Relaxed structures: LaN2

In LaN2, every N atom was replaced by H, C, O or P. Each began in the structure of LaN2, and the atoms and the lattice relaxed within its symmetry.

LaH2 (Fm-3m), relaxed in rSCAN (GPAW):
{"group": "Fm-3m", "cell": {"a": 5.666}, "sites": [["H", "8c", 0.25, 0.25, 0.25], ["La", "4a", 0, 0, 0]]}

LaH2 (Fm-3m), relaxed in r2SCAN-L (VASP):
{"group": "Fm-3m", "cell": {"a": 5.637}, "sites": [["H", "8c", 0.25, 0.25, 0.25], ["La", "4a", 0, 0, 0]]}

LaH2 (Fm-3m), relaxed in HSE06 (our DFT code):
{"group": "Fm-3m", "cell": {"a": 5.652}, "sites": [["H", "8c", 0.25, 0.25, 0.25], ["La", "4a", 0, 0, 0]]}

LaH2 (Fm-3m), relaxed in HSEsol (our DFT code):
{"group": "Fm-3m", "cell": {"a": 5.61}, "sites": [["H", "8c", 0.25, 0.25, 0.25], ["La", "4a", 0, 0, 0]]}

LaC2 (Fm-3m), unstable to distortion according to a learned potential, relaxed in LDA (our DFT code):
{"group": "Fm-3m", "cell": {"a": 5.85}, "sites": [["C", "8c", 0.25, 0.25, 0.25], ["La", "4a", 0, 0, 0]]}

LaC2 (Fm-3m), unstable to distortion according to a learned potential, relaxed in HSEsol (our DFT code):
{"group": "Fm-3m", "cell": {"a": 5.907}, "sites": [["C", "8c", 0.25, 0.25, 0.25], ["La", "4a", 0, 0, 0]]}

LaO2 (Fm-3m), unstable to distortion according to a learned potential, relaxed in LDA (our DFT code):
{"group": "Fm-3m", "cell": {"a": 5.624}, "sites": [["La", "4a", 0, 0, 0], ["O", "8c", 0.25, 0.25, 0.25]]}

LaO2 (Fm-3m), unstable to distortion according to a learned potential, relaxed in rSCAN (GPAW):
{"group": "Fm-3m", "cell": {"a": 5.739}, "sites": [["La", "4a", 0, 0, 0], ["O", "8c", 0.25, 0.25, 0.25]]}

LaO2 (Fm-3m), unstable to distortion according to a learned potential, relaxed in HSEsol (our DFT code):
{"group": "Fm-3m", "cell": {"a": 5.668}, "sites": [["La", "4a", 0, 0, 0], ["O", "8c", 0.25, 0.25, 0.25]]}

LaP2 (Fm-3m), unstable to distortion according to a learned potential, relaxed in LDA (our DFT code):
{"group": "Fm-3m", "cell": {"a": 6.657}, "sites": [["La", "4a", 0, 0, 0], ["P", "8c", 0.25, 0.25, 0.25]]}

LaC2 (Fm-3m), held on the lattice of LaN2, relaxed in LDA (our DFT code):
{"group": "Fm-3m", "cell": {"a": 5.702}, "sites": [["C", "8c", 0.25, 0.25, 0.25], ["La", "4a", 0, 0, 0]]}

LaC2 (Fm-3m), held on the lattice of LaN2, relaxed in HSEsol (our DFT code):
{"group": "Fm-3m", "cell": {"a": 5.75}, "sites": [["C", "8c", 0.25, 0.25, 0.25], ["La", "4a", 0, 0, 0]]}
